LaAuSi (P63/mmc)

The starting structure is a calculated one, made by putting other elements into a structure from the Materials Project or the Crystallography Open Database and relaxing it with the learned potential PET-OMat.

Method
We optimised the atoms and lattice with plane-wave r2SCAN in our DFT code, keeping the symmetry. For comparison we relaxed it with PBEsol (our DFT code).

Computing times, on virtual CPUs of a shared AMD EPYC server
Method | k-points | One run
r2SCAN (our DFT code) | 10×10×5 | 29 s on 1 CPU
r2SCAN (VASP) | 10×10×5 | not given
PBEsol (our DFT code) | 10×10×5 | 23 s on 1 CPU
TM (VASP) | 10×10×5 | not given
HSE06 (our DFT code) | 8×8×4 | 52 s on 4 CPUs
HSE12 (our DFT code) | 8×8×4 | 52 s on 4 CPUs
One run is the wall time to compute the 6-atom cell from scratch, at fixed geometry with those k-points, plus any analysis of its bands, orbitals and charges, which differs between methods.

The plasma energy is the unscreened one, from the bands' slopes on the Fermi surface, which was sampled on a fine grid of its own, and not on the k-mesh. It is not the plasmon's energy, which is shifted by transitions between bands. Among metals that have been measured, Drude fits to optical data mostly come within 10% of such values for simple and noble metals. They are up to about 40% lower for transition metals and their compounds, and lower still for strongly correlated ones. The mean over directions is a root mean square, and can be far from the value in any one direction: here the values in the basal plane and along c differ by a factor of up to 2.1. Spin-orbit coupling can matter with Au: in tests on metals with 5d elements, it lowered the plasma energy by 5% typically and 17% at most. The product ρλ of resistivity and mean free path follows from the Fermi surface alone, which was sampled on a fine grid of its own, and not on the k-mesh. It assumes one mean free path λ for all electrons, and gives neither ρ nor λ by itself. The smaller it is, the less resistivity a thin film's or wire's surfaces add. As a guide to real films it is rough: among metals that have been measured, fits to resistivity against thickness match it for some, and are larger for most, at times tenfold. The mean over directions is a harmonic one, and can be far from the value in any one direction: here the values in the basal plane and along c differ by a factor of up to 2.8. Spin-orbit coupling can matter with Au: in tests on W and Pt, it raised ρλ by 10 to 25%.

Structure
Hexagonal, P63/mmc (No. 194), with a = 4.371 Å, c = 8.485 Å
Si 2d (2/3, 1/3, 1/4)
La 2a (0, 0, 0)
Au 2c (1/3, 2/3, 1/4)

Stability
At 0 K, PBEsol finds it unstable, with imaginary vibration at the zone centre (down to 48i cm⁻¹).

Properties
Method | Formation energy (eV/atom) | Volume per atom (Å³) | Drude plasma energy (mean over directions), in eV | Resistivity times mean free path, ρλ (mean over directions), in 10⁻¹⁶ Ω m²
r2SCAN | −0.944 | 23.40 | 2.56 | 35.6
PBEsol | −0.878 | 22.61 | 2.36 | 35.8

It has no band gap in r2SCAN. It has none in HSE06 or HSE12 either. LDA in the program GPAW has no result, as it didn't converge within the allowed steps. r2SCAN+D3(BJ) in the program GPAW has no result, as it didn't converge within the allowed steps.